Relaxed structures: CdTe

In CdTe, a fraction x of the Te atoms was replaced by O. Every composition used one cell of 8 atoms with 4 of these sites, and the atoms and the lattice relaxed.

Cd4Te3O (P-43m), relaxed in PBEsol:
{"group": "P-43m", "cell": {"a": 6.115}, "sites": [["Cd", "4e", 0.2871, 0.2871, 0.7129], ["O", "1b", 0.5, 0.5, 0.5], ["Te", "3d", 0, 0, 0.5]]}

Cd2TeO (P-4m2), relaxed in r2SCAN:
{"group": "P-4m2", "cell": {"a": 4.211, "c": 5.377}, "sites": [["Cd", "2g", 0, 0.5, 0.3404], ["O", "1d", 0, 0, 0.5], ["Te", "1b", 0.5, 0.5, 0]]}

Cd2TeO (P-4m2), relaxed in PBEsol:
{"group": "P-4m2", "cell": {"a": 4.161, "c": 5.406}, "sites": [["Cd", "2g", 0, 0.5, 0.337], ["O", "1d", 0, 0, 0.5], ["Te", "1b", 0.5, 0.5, 0]]}

Cd4TeO3 (P-43m), relaxed in r2SCAN:
{"group": "P-43m", "cell": {"a": 5.415}, "sites": [["Cd", "4e", 0.2867, 0.2867, 0.2867], ["O", "3c", 0, 0.5, 0.5], ["Te", "1a", 0, 0, 0]]}

Cd4TeO3 (P-43m), relaxed in PBEsol:
{"group": "P-43m", "cell": {"a": 5.385}, "sites": [["Cd", "4e", 0.2867, 0.2867, 0.2867], ["O", "3c", 0, 0.5, 0.5], ["Te", "1a", 0, 0, 0]]}

CdO (F-43m), relaxed in r2SCAN:
{"group": "F-43m", "cell": {"a": 5.072}, "sites": [["Cd", "4a", 0, 0, 0], ["O", "4d", 0.25, 0.25, 0.75]]}
